Relaxed structures: HfTa3C4

One point defect at a time was put into HfTa3C4: Hf vacancy; Hf-on-Ta antisite (site 1 of 2). The perfect cell has 32 atoms. Its lattice was held, and the atoms relaxed.

HfTa3C4 (R-3m), relaxed in PBE (Quantum ESPRESSO):
{"group": "R-3m", "cell": {"a": 3.191, "c": 31.304}, "sites": [["C", "6c", 0, 0, 0.1257], ["C", "6c", 0, 0, 0.3773], ["Hf", "3a", 0, 0, 0], ["Ta", "3b", 0, 0, 0.5], ["Ta", "6c", 0, 0, 0.2485]]}

A neutral Hf vacancy in HfTa3C4 (R-3m), 32-atom cell, relaxed in PBE (Quantum ESPRESSO):
{"group": "R-3m", "cell": {"a": 6.382, "c": 31.304}, "sites": [["C", "6c", 0, 0, 0.1256], ["C", "6c", 0, 0, 0.3769], ["C", "18h", 0.0017, 0.5008, 0.1258], ["C", "18h", 0.0059, 0.503, 0.3789], ["Hf", "9e", 0, 0.5, 0], ["Ta", "3b", 0, 0, 0.5], ["Ta", "6c", 0, 0, 0.2474], ["Ta", "9d", 0, 0.5, 0.5], ["Ta", "18h", 0.0067, 0.5033, 0.7494]]}

A neutral Hf-on-Ta antisite (site 1 of 2) in HfTa3C4 (R-3m), 32-atom cell, relaxed in PBE (Quantum ESPRESSO):
{"group": "R3m", "cell": {"a": 6.382, "c": 31.304}, "sites": [["C", "3a", 0, 0, 0.1256], ["C", "3a", 0, 0, 0.3774], ["C", "3a", 0, 0, 0.6228], ["C", "3a", 0, 0, 0.8742], ["C", "9b", 0.0006, 0.5003, 0.3774], ["C", "9b", 0.0052, 0.5026, 0.6233], ["C", "9b", 0.167, 0.334, 0.4588], ["C", "9b", 0.1688, 0.3376, 0.207], ["Hf", "3a", 0, 0, 0.0008], ["Hf", "3a", 0, 0, 0.2485], ["Hf", "9b", 0.1667, 0.3335, 0.3334], ["Ta", "3a", 0, 0, 0.4993], ["Ta", "3a", 0, 0, 0.7515], ["Ta", "9b", 0.0011, 0.5005, 0.4997], ["Ta", "9b", 0.1669, 0.3337, 0.0848], ["Ta", "9b", 0.1669, 0.3338, 0.5821]]}
